Relaxed structures: TiSiC2

In TiSiC2, every Si atom was replaced by Ge, Hf or Ta. Each began in the structure of TiSiC2, and the atoms and the lattice relaxed within its symmetry.

TiGeC2 (P63mc), relaxed in PBEsol (Quantum ESPRESSO):
{"group": "P6_3mc", "cell": {"a": 3.301, "c": 10.529}, "sites": [["C", "2a", 0, 0, 0.495], ["C", "2b", "1/3", "2/3", 0.2498], ["Ge", "2b", "1/3", "2/3", 0.4385], ["Ti", "2a", 0, 0, 0.1928]]}

TiHfC2 (P63mc), unstable to distortion according to a learned potential, relaxed in PBEsol (Quantum ESPRESSO):
{"group": "P6_3mc", "cell": {"a": 3.647, "c": 8.784}, "sites": [["C", "2a", 0, 0, 0.456], ["C", "2b", "1/3", "2/3", 0.2073], ["Hf", "2b", "1/3", "2/3", 0.4821], ["Ti", "2a", 0, 0, 0.2306]]}

TiTaC2 (P63mc), unstable to distortion according to a learned potential, relaxed in PBEsol (Quantum ESPRESSO):
{"group": "P6_3mc", "cell": {"a": 3.606, "c": 8.516}, "sites": [["C", "2a", 0, 0, 0.4669], ["C", "2b", "1/3", "2/3", 0.2132], ["Ta", "2b", "1/3", "2/3", 0.471], ["Ti", "2a", 0, 0, 0.225]]}

TiGeC2 (P63mc), held on the lattice of TiSiC2, relaxed in PBEsol (Quantum ESPRESSO):
{"group": "P6_3mc", "cell": {"a": 3.222, "c": 10.275}, "sites": [["C", "2a", 0, 0, 0.4942], ["C", "2b", "1/3", "2/3", 0.2499], ["Ge", "2b", "1/3", "2/3", 0.4392], ["Ti", "2a", 0, 0, 0.1926]]}
